Relaxed structures: BN

In a sheet of BN, one B atom in 16 was replaced by Si, Ge or Sn. All runs used one cell of 32 atoms, in which the atoms and the in-plane lattice relaxed.

Si substituting for B in a sheet of BN, 1 in 16, spin-polarized, relaxed in r2SCAN (VASP):
32
Lattice="-5.0329 -8.7035 0 10.0539 -0.0069 0 0 0 13" pbc="T T F"
Si 3.766 -6.533 5.57
N 3.765 -8.108 6.213
N 2.402 -5.744 6.213
N 5.131 -5.746 6.213
N -3.774 -7.98 6.436
N 1.249 -7.984 6.436
B -3.736 -6.518 6.43
B 1.213 -6.521 6.43
B 2.483 -4.327 6.43
B 5.052 -4.328 6.43
N 3.768 -3.628 6.436
B 0.011 -0.039 6.43
B 7.529 -0.044 6.43
B 3.769 -2.179 6.537
B 2.514 -0.002 6.537
B 5.026 -0.004 6.537
N -1.262 -7.982 6.571
B -1.261 -6.533 6.627
N -2.503 -5.802 6.63
N -0.019 -5.803 6.63
N 1.246 -3.617 6.63
N 6.29 -3.62 6.63
B 1.258 -2.176 6.627
B 6.28 -2.18 6.627
N 0.005 -1.465 6.63
N 2.514 -1.453 6.571
N 5.025 -1.454 6.571
N 7.533 -1.47 6.63
B -0.007 -4.351 6.658
B -2.512 -4.35 6.658
N -1.259 -3.627 6.699
B -1.258 -2.181 6.658

Si substituting for B in a sheet of BN, 1 in 16, spin-polarized, relaxed in PBEsol (VASP):
32
Lattice="-5.0398 -8.7153 0 10.0675 -0.0069 0 0 0 13" pbc="T T F"
Si 3.771 -6.542 5.564
N 3.77 -8.122 6.219
N 2.403 -5.751 6.219
N 5.139 -5.753 6.219
N -3.778 -7.991 6.434
N 1.251 -7.995 6.434
B -3.74 -6.528 6.431
B 1.214 -6.531 6.431
B 2.487 -4.331 6.431
B 5.058 -4.333 6.431
N 3.773 -3.633 6.434
B 0.012 -0.039 6.431
B 7.538 -0.044 6.431
B 3.774 -2.181 6.535
B 2.518 -0.002 6.535
B 5.033 -0.004 6.535
N -1.264 -7.993 6.568
B -1.263 -6.542 6.627
N -2.506 -5.809 6.63
N -0.019 -5.811 6.63
N 1.247 -3.622 6.63
N 6.299 -3.625 6.63
B 1.26 -2.179 6.627
B 6.288 -2.183 6.627
N 0.005 -1.467 6.63
N 2.517 -1.454 6.568
N 5.032 -1.456 6.568
N 7.544 -1.473 6.63
B -2.516 -4.356 6.659
B -0.007 -4.357 6.659
N -1.261 -3.632 6.698
B -1.26 -2.184 6.659

Ge substituting for B in a sheet of BN, 1 in 16, spin-polarized, relaxed in r2SCAN (VASP):
32
Lattice="-5.0335 -8.7045 0 10.0551 -0.0069 0 0 0 13" pbc="T T F"
Ge 3.753 -6.529 5.353
N 3.752 -8.154 6.148
N 2.346 -5.715 6.148
N 5.161 -5.717 6.148
N -3.787 -7.976 6.427
N 1.236 -7.98 6.427
B -3.74 -6.511 6.423
B 1.191 -6.514 6.423
B 2.462 -4.315 6.423
B 5.046 -4.317 6.423
N 3.755 -3.624 6.427
B 0 -0.044 6.423
B 7.515 -0.049 6.423
B -2.533 -8.702 6.562
B -0.02 -8.703 6.562
N -1.276 -7.978 6.607
B 3.756 -2.174 6.562
N 2.501 -1.447 6.607
N 5.012 -1.449 6.607
B -1.275 -6.529 6.689
N -2.515 -5.798 6.695
N -0.033 -5.8 6.695
B 7.529 -4.352 6.734
B -0.02 -4.347 6.734
N 1.233 -3.611 6.695
N 6.277 -3.614 6.695
B 1.245 -2.171 6.689
B 6.266 -2.175 6.689
B 8.783 -2.182 6.734
N -0.007 -1.46 6.695
N 7.519 -1.466 6.695
N -1.273 -3.623 6.789

Ge substituting for B in a sheet of BN, 1 in 16, spin-polarized, relaxed in PBEsol (VASP):
32
Lattice="-5.0406 -8.7167 0 10.0691 -0.0069 0 0 0 13" pbc="T T F"
Ge 3.758 -6.538 5.361
N 3.757 -8.164 6.16
N 2.35 -5.724 6.16
N 5.167 -5.726 6.16
N -3.792 -7.988 6.428
N 1.237 -7.991 6.428
B -3.745 -6.521 6.426
B 1.192 -6.525 6.426
B 2.467 -4.32 6.426
B 5.052 -4.322 6.426
N 3.76 -3.628 6.428
B 0.001 -0.043 6.426
B 7.524 -0.048 6.426
B -2.536 -8.714 6.561
B -0.02 -8.716 6.561
N -1.277 -7.989 6.605
B 3.761 -2.177 6.561
N 5.019 -1.451 6.605
N 2.504 -1.449 6.605
B -1.276 -6.539 6.685
N -2.518 -5.806 6.69
N -0.034 -5.808 6.69
B -0.02 -4.353 6.729
B 7.539 -4.358 6.729
N 1.234 -3.616 6.69
N 6.286 -3.619 6.69
B 1.247 -2.174 6.685
B 6.275 -2.177 6.685
B 8.796 -2.186 6.729
N -0.007 -1.463 6.69
N 7.53 -1.468 6.69
N -1.274 -3.628 6.782

Sn substituting for B in a sheet of BN, 1 in 16, spin-polarized, relaxed in r2SCAN (VASP):
32
Lattice="-5.0287 -8.6962 0 10.0455 -0.0069 0 0 0 13" pbc="T T F"
N -1.264 -3.626 6.125
B -0.011 -4.351 6.197
B 7.527 -4.356 6.197
B 8.783 -2.185 6.197
B -1.266 -6.531 6.26
N -2.507 -5.802 6.251
N -0.024 -5.804 6.251
N 1.242 -3.614 6.251
N 6.275 -3.617 6.251
B 1.253 -2.175 6.26
B 6.267 -2.179 6.26
N 0.003 -1.463 6.251
N 7.518 -1.468 6.251
N -1.267 -7.977 6.373
B 3.76 -2.181 6.43
N 2.506 -1.453 6.373
N 5.015 -1.455 6.373
B 2.504 -0.003 6.43
B 5.018 -0.005 6.43
N -3.777 -7.975 6.609
N 1.243 -7.978 6.609
B -3.719 -6.503 6.614
B 1.187 -6.506 6.614
B 2.455 -4.314 6.614
B 5.061 -4.316 6.614
N 3.759 -3.628 6.609
B 0.005 -0.063 6.614
B 7.518 -0.068 6.614
N 3.756 -8.212 6.976
N 2.3 -5.687 6.976
N 5.215 -5.689 6.976
Sn 3.757 -6.529 8.067

Sn substituting for B in a sheet of BN, 1 in 16, spin-polarized, relaxed in PBEsol (VASP):
32
Lattice="-5.0358 -8.7084 0 10.0596 -0.0069 0 0 0 13" pbc="T T F"
N -1.266 -3.631 6.134
B -0.011 -4.357 6.203
B 7.538 -4.362 6.203
B 8.795 -2.188 6.203
B -1.268 -6.54 6.263
N -2.51 -5.81 6.257
N -0.025 -5.812 6.257
N 1.243 -3.619 6.257
N 6.285 -3.622 6.257
B 1.255 -2.178 6.263
B 6.275 -2.182 6.263
N 0.002 -1.466 6.257
N 7.529 -1.471 6.257
N -1.269 -7.989 6.374
B 3.765 -2.184 6.43
N 2.51 -1.455 6.374
N 5.021 -1.457 6.374
B 2.508 -0.003 6.43
B 5.025 -0.005 6.43
N -3.782 -7.987 6.607
N 1.244 -7.99 6.607
B -3.725 -6.514 6.611
B 1.19 -6.517 6.611
B 2.461 -4.32 6.611
B 5.066 -4.321 6.611
N 3.764 -3.632 6.607
B 0.006 -0.061 6.611
B 7.527 -0.067 6.611
N 3.761 -8.218 6.962
N 2.308 -5.698 6.962
N 5.217 -5.7 6.962
Sn 3.762 -6.539 8.064
